Monoclinic Hf3S3Se2Te from first principles

The starting structure is that of HfSe2 (P-3m1), with 1/2 of the Se replaced by S and 1/6 of the Se replaced by Te in one ordered arrangement.

How was it computed?
r2SCAN+D3(BJ): meta-GGA DFT (our DFT code), gave the structure
HSE06+D3(BJ): hybrid DFT (VASP), at the r2SCAN+D3(BJ) geometry
rVV10: plane-wave DFT (our DFT code), relaxed for itself
TM: meta-GGA DFT (VASP), at the r2SCAN+D3(BJ) geometry

Computing times, on virtual CPUs of a shared AMD EPYC server
Method | k-points | One run
r2SCAN+D3(BJ) (our DFT code) | 8×8×4 | 3.5 min on 1 CPU
rVV10 (our DFT code) | 8×8×4 | 2.1 min on 1 CPU
TM (VASP) | 8×8×4 | not given
r2SCAN+SOC (our DFT code) | 8×8×4 | 5.9 min on 4 CPUs
HSE06+D3(BJ) (VASP) | 5×5×2 | not given
One run is the wall time to compute the 9-atom cell from scratch, at fixed geometry with those k-points, plus any analysis of its bands, orbitals and charges, which differs between methods.

Spin-orbit coupling is left out of the properties listed below, though the crystal holds Te. The formation energy's elemental references include the S8 molecule. TM is Tao and Mo's meta-GGA, which comes from an expansion of the density matrix. TM typically makes a semiconductor's gap 1.0 eV too narrow.

What does the calculation predict?
Property | Method and value
Band gap (eV) | r2SCAN+D3(BJ) gives 0.31, HSE06+D3(BJ) gives 0.64, rVV10 gives 0.06, TM gives 0.14
Formation energy (eV/atom) | r2SCAN+D3(BJ) gives −1.615, rVV10 gives −1.389
Volume per atom (Å³) | r2SCAN+D3(BJ) gives 25.04, rVV10 gives 25.46
Bulk modulus (GPa) | rVV10 gives 33
Shear modulus (GPa) | rVV10 gives 21

In r2SCAN+D3(BJ) the gap is indirect; the valence edge is mainly Te p and Se p; the conduction edge is mainly Hf d.

What is known of its stability?
At 0 K, r2SCAN+D3(BJ) finds no imaginary vibration at the zone centre.

Where are the atoms?
The crystal is monoclinic (Cm). Its primitive cell in extended XYZ format, in Å:
9
Lattice="0 -3.7275 0 -7.1189 1.8637 -0.0915 2.6119 0 -8.4576" pbc="T T T"
S -2.274 -1.864 -7.325
S -6.38 0 -1.66
S 1.855 -1.864 -6.874
Se -2.408 0 -1.125
Se -3.877 -1.864 -4.032
Te -0.401 0 -4.65
Hf -4.482 -1.864 -8.538
Hf -1.516 -1.864 -2.777
Hf -3.053 0 -5.765